Crystal record: CaGaAl2 (Pnma)

The starting structure is a calculated one from the Alexandria database (agm005680497).

VASP relaxed the cell in r2SCAN, with PBE PAW potentials (Al, Ca_sv, Ga_d), a 450 eV cutoff, Gaussian smearing of 0.1 eV. That geometry also served for the hybrid HSE06 (VASP). A copy was also relaxed with PBEsol (VASP).

Computing times, on virtual CPUs of a shared Intel Xeon server
Method | k-points | One run
r2SCAN (VASP) | 4×7×3 | not given
r2SCAN (GPAW) | 4×7×3 | 4.8 min on 8 CPUs
PBEsol (VASP) | 4×7×3 | not given
TM (VASP) | 4×7×3 | not given
r2SCAN+rVV10 (VASP) | 4×7×3 | not given
HSE06 (VASP) | 4×8×4 | not given
One run is the wall time to compute the 16-atom cell from scratch, at fixed geometry with those k-points, plus any analysis of its bands, orbitals and charges, which differs between methods. HSE06 (VASP) takes its exact exchange from every second k-point along each axis.

HSE06 tends to make a metal's bands too wide and its moments too large, so a GGA is often nearer to measurement. The density of states is a broadened average over interpolated bands, and can be 20% or more from the value at the Fermi level itself.

The crystal is orthorhombic (Pnma). Its primitive cell in POSCAR format:
CaGaAl2
1.0
7.4438 0 0
0 4.1352 0
0 0 11.3165
Al Ca Ga
8 4 4
Direct
0.5287 0.25 0.1577
0.4713 0.75 0.8423
0.9713 0.75 0.6577
0.0287 0.25 0.3423
0.6588 0.25 0.9406
0.3412 0.75 0.0594
0.8412 0.75 0.4406
0.1588 0.25 0.5594
0.6317 0.25 0.636
0.3683 0.75 0.364
0.8683 0.75 0.136
0.1317 0.25 0.864
0.6849 0.25 0.3542
0.3151 0.75 0.6458
0.8151 0.75 0.8542
0.1849 0.25 0.1458

Property | Method and value
Formation energy (eV/atom) | r2SCAN gives −0.365, PBEsol gives −0.312
Volume per atom (Å³) | r2SCAN gives 21.77, PBEsol gives 21.33
Density of states within 0.4 eV of E_F (states/eV per atom) | r2SCAN gives 0.30, HSE06 gives 0.23, PBEsol gives 0.34

It has no band gap in r2SCAN, and the states at the Fermi level are mainly Ga p and Al p. It has none in HSE06 either.

At 0 K, local-orbital PBEsol in the program SIESTA finds no imaginary vibration at the zone centre.